Crystal record: Cu5Hg (Cmmm)

Cu5Hg was derived from Fe5Zn (Cmmm) by replacing Zn by Hg, then replacing Fe by Cu.

We optimised the atoms and lattice with plane-wave PBEsol in our DFT code, keeping the symmetry. For comparison we relaxed it with the hybrid HSE06 (our DFT code), the machine-learned potential MACE-MPA-0 and LDA (GPAW).

Computing times, on virtual CPUs of a shared AMD EPYC server
Method | k-points | One run
PBEsol (our DFT code) | 9×9×12 | 54 s on 1 CPU
LDA (GPAW) | 9×9×12 | not given
mBEEF (VASP) | 9×9×12 | not given
r2SCAN (our DFT code) | 9×9×12 | 36 s on 1 CPU
HSE06 (our DFT code) | 7×7×10 | 84 s on 6 CPUs
MACE-MPA-0 | n/a | under 1 s on 1 CPU
One run is the wall time to compute the 6-atom cell from scratch, at fixed geometry with those k-points, plus any analysis of its bands, orbitals and charges, which differs between methods.

The cell's proportions changed by 35% as it relaxed. HSE06 tends to make a metal's bands too wide and its moments too large, so a GGA is often nearer to measurement. The density of states is a broadened average over interpolated bands, and can be 20% or more from the value at the Fermi level itself.

The crystal is orthorhombic, Cmmm (No. 65), with a = 3.716 Å, b = 11.076 Å, c = 3.730 Å. Its sites are Cu 2a (0, 0, 0), 4i (0, 0.3254, 0), 4j (0, 0.1742, 1/2); Hg 2c (0, 1/2, 1/2).

Property | PBEsol | HSE06 | MACE-MPA-0 | LDA
Formation energy (eV/atom) | 0.067 | 0.031 | 0.097 | 0.058
Volume per atom (Å³) | 12.79 | 13.51 | 13.58 | 12.43
Bulk modulus (GPa) | 149 | 115 | 116 | n/a
Density of states at E_F (states/eV per atom) | 0.30 | 0.22 | n/a | 0.28
Shear modulus (GPa) | 43 | 33 | 39 | n/a
Debye temperature from elasticity (K) | 282 | 249 | 268 | n/a
Highest phonon at Γ (cm⁻¹) | 220 | 197 | 199 | n/a

It has no band gap in PBEsol. It has none in HSE06 either.

At 0 K, PBEsol finds no imaginary vibration at the zone centre. In PBEsol it is unstable against its elements.